Relaxed structures: HfPtSe3Te

Sheets with different numbers of (100) layers were taken from layered HfPtSe3Te, stacked as in the bulk. Indices refer to the conventional cell of the ordered crystal (Cm). Each sheet stands free in vacuum, and its atoms and in-plane lattice relaxed.

HfPtSe3Te (Cm), relaxed in rVV10:
{"group": "Cm", "cell": {"a": 25.855, "b": 3.82, "c": 6.371, "beta": 101.61}, "sites": [["Hf", "2a", 0.2464, 0.5, 0.7035], ["Hf", "2a", 0.4935, 0, 0.5411], ["Pt", "2a", 0.003, 0, 0.9713], ["Pt", "2a", 0.2486, 0, 0.2795], ["Se", "2a", 0.0656, 0.5, 0.8884], ["Se", "2a", 0.1815, 0.5, 0.3424], ["Se", "2a", 0.1928, 0, 0.8876], ["Se", "2a", 0.3144, 0, 0.6508], ["Se", "2a", 0.4287, 0.5, 0.6018], ["Se", "2a", 0.4493, 0, 0.1008], ["Te", "2a", 0.0648, 0, 0.3749], ["Te", "2a", 0.3112, 0.5, 0.1578]]}

A sheet of HfPtSe3Te (Cm), 1 layer, relaxed in r2SCAN+D3(BJ):
6
Lattice="6.2641 0 0 0 3.7638 0 0 0 16.4637" pbc="T T F"
Se 2.11 0 6.525
Se 5.394 1.882 7.072
Hf 2.863 1.882 8.143
Pt 0.181 0 8.385
Te 4.251 0 9.912
Se 1.018 1.882 9.92

A sheet of HfPtSe3Te (Cm), 1 layer, relaxed in rVV10:
6
Lattice="6.3375 0 0 0 3.8047 0 0 0 16.4637" pbc="T T F"
Se 2.146 0 6.479
Se 5.439 1.902 7.038
Hf 2.877 1.902 8.133
Pt 0.194 0 8.387
Te 4.292 0 9.945
Se 1.054 1.902 9.975

A sheet of HfPtSe3Te (Cm), 2 layers, relaxed in r2SCAN+D3(BJ):
12
Lattice="6.269 0 0 0 3.7708 0 0 0 22.7726" pbc="T T F"
Se 2.119 0 6.511
Se 5.408 1.885 7.071
Hf 2.87 1.885 8.128
Pt 0.197 0 8.377
Te 4.261 0 9.891
Se 1.033 1.885 9.908
Se 5.069 1.885 12.952
Se 1.71 0 13.244
Pt 5.815 0 14.597
Hf 3.135 1.885 14.585
Te 0.602 1.885 16.134
Se 3.86 0 16.275

A sheet of HfPtSe3Te (Cm), 2 layers, relaxed in rVV10:
12
Lattice="6.35 0 0 0 3.8245 0 0 0 22.7726" pbc="T T F"
Se 2.168 0 6.468
Se 5.471 1.912 7.047
Hf 2.894 1.912 8.117
Pt 0.218 0 8.385
Te 4.311 0 9.924
Se 1.078 1.912 9.963
Se 5.112 1.912 12.899
Se 1.741 0 13.212
Pt 5.871 0 14.589
Hf 3.184 1.912 14.59
Te 0.614 1.912 16.161
Se 3.883 0 16.317
